Relaxed structures: Hf3ZrO8

Biaxial strain was applied to Hf3ZrO8 in the (001) plane. Positive strain is tensile. The atoms and the rest of the lattice relaxed, so that the only stress is the imposed one.

Hf3ZrO8 (I-42m), relaxed in vdW-DF-cx (SIESTA):
{"group": "I-42m", "cell": {"a": 5.065, "c": 10.371}, "sites": [["Hf", "2b", 0, 0, 0.5], ["Hf", "4d", 0, 0.5, 0.25], ["O", "8i", 0.2478, 0.2478, 0.3993], ["O", "8i", 0.2483, 0.2483, 0.1501], ["Zr", "2a", 0, 0, 0]]}

Hf3ZrO8 (I-42m), -2% biaxial strain in the (001) plane, relaxed in r2SCAN (our DFT code):
{"group": "I-42m", "cell": {"a": 4.966, "c": 10.524}, "sites": [["Hf", "2b", 0, 0, 0.5], ["Hf", "4d", 0, 0.5, 0.25], ["O", "8i", 0.2487, 0.2487, 0.4006], ["O", "8i", 0.2498, 0.2498, 0.1514], ["Zr", "2a", 0, 0, 0]]}

Hf3ZrO8 (I-42m), -2% biaxial strain in the (001) plane, relaxed in PBEsol (our DFT code):
{"group": "I-42m", "cell": {"a": 4.95, "c": 10.443}, "sites": [["Hf", "2b", 0, 0, 0.5], ["Hf", "4d", 0, 0.5, 0.25], ["O", "8i", 0.2491, 0.2491, 0.3986], ["O", "8i", 0.2499, 0.2499, 0.6492], ["Zr", "2a", 0, 0, 0]]}

Hf3ZrO8 (I-42m), -1% biaxial strain in the (001) plane, relaxed in r2SCAN (our DFT code):
{"group": "I-42m", "cell": {"a": 5.016, "c": 10.467}, "sites": [["Hf", "2b", 0, 0, 0.5], ["Hf", "4d", 0, 0.5, 0.25], ["O", "8i", 0.2487, 0.2487, 0.401], ["O", "8i", 0.2499, 0.2499, 0.1517], ["Zr", "2a", 0, 0, 0]]}

Hf3ZrO8 (I-42m), -1% biaxial strain in the (001) plane, relaxed in PBEsol (our DFT code):
{"group": "I-42m", "cell": {"a": 5.0, "c": 10.387}, "sites": [["Hf", "2b", 0, 0, 0.5], ["Hf", "4d", 0, 0.5, 0.25], ["O", "8i", 0.2491, 0.2491, 0.399], ["O", "8i", 0.2498, 0.2498, 0.6495], ["Zr", "2a", 0, 0, 0]]}

Hf3ZrO8 (I-42m), +1% biaxial strain in the (001) plane, relaxed in r2SCAN (our DFT code):
{"group": "I-42m", "cell": {"a": 5.118, "c": 10.374}, "sites": [["Hf", "2b", 0, 0, 0.5], ["Hf", "4d", 0, 0.5, 0.25], ["O", "8i", 0.2487, 0.2487, 0.4021], ["O", "8i", 0.2499, 0.2499, 0.1528], ["Zr", "2a", 0, 0, 0]]}

Hf3ZrO8 (I-42m), +1% biaxial strain in the (001) plane, relaxed in PBEsol (our DFT code):
{"group": "I-42m", "cell": {"a": 5.101, "c": 10.294}, "sites": [["Hf", "2b", 0, 0, 0.5], ["Hf", "4d", 0, 0.5, 0.25], ["O", "8i", 0.2492, 0.2492, 0.4002], ["O", "8i", 0.2495, 0.2495, 0.6507], ["Zr", "2a", 0, 0, 0]]}

Hf3ZrO8 (I-42m), +2% biaxial strain in the (001) plane, relaxed in r2SCAN (our DFT code):
{"group": "I-42m", "cell": {"a": 5.168, "c": 10.336}, "sites": [["Hf", "2b", 0, 0, 0.5], ["Hf", "4d", 0, 0.5, 0.25], ["O", "8i", 0.2486, 0.2486, 0.4029], ["O", "8i", 0.2499, 0.2499, 0.1536], ["Zr", "2a", 0, 0, 0]]}

Hf3ZrO8 (I-42m), +2% biaxial strain in the (001) plane, relaxed in PBEsol (our DFT code):
{"group": "I-42m", "cell": {"a": 5.152, "c": 10.255}, "sites": [["Hf", "2b", 0, 0, 0.5], ["Hf", "4d", 0, 0.5, 0.25], ["O", "8i", 0.2492, 0.2492, 0.6515], ["O", "8i", 0.2493, 0.2493, 0.4009], ["Zr", "2a", 0, 0, 0]]}

Hf3ZrO8 (I-42m), +2% biaxial strain in the (001) plane, relaxed in vdW-DF-cx (SIESTA):
{"group": "I-42m", "cell": {"a": 5.167, "c": 10.292}, "sites": [["Hf", "2b", 0, 0, 0.5], ["Hf", "4d", 0, 0.5, 0.25], ["O", "8i", 0.2473, 0.2473, 0.4008], ["O", "8i", 0.2474, 0.2474, 0.1516], ["Zr", "2a", 0, 0, 0]]}

Hf3ZrO8 (I-42m), +2% biaxial strain in the (001) plane, other dimensions held, relaxed in r2SCAN (our DFT code):
{"group": "I-42m", "cell": {"a": 5.168, "c": 10.418}, "sites": [["Hf", "2b", 0, 0, 0.5], ["Hf", "4d", 0, 0.5, 0.25], ["O", "8i", 0.2485, 0.2485, 0.4041], ["O", "8i", 0.2497, 0.2497, 0.1548], ["Zr", "2a", 0, 0, 0]]}

Hf3ZrO8 (I-42m), +2% biaxial strain in the (001) plane, other dimensions held, relaxed in PBEsol (our DFT code):
{"group": "I-42m", "cell": {"a": 5.152, "c": 10.338}, "sites": [["Hf", "2b", 0, 0, 0.5], ["Hf", "4d", 0, 0.5, 0.25], ["O", "8i", 0.2492, 0.2492, 0.4022], ["O", "8i", 0.2496, 0.2496, 0.6527], ["Zr", "2a", 0, 0, 0]]}
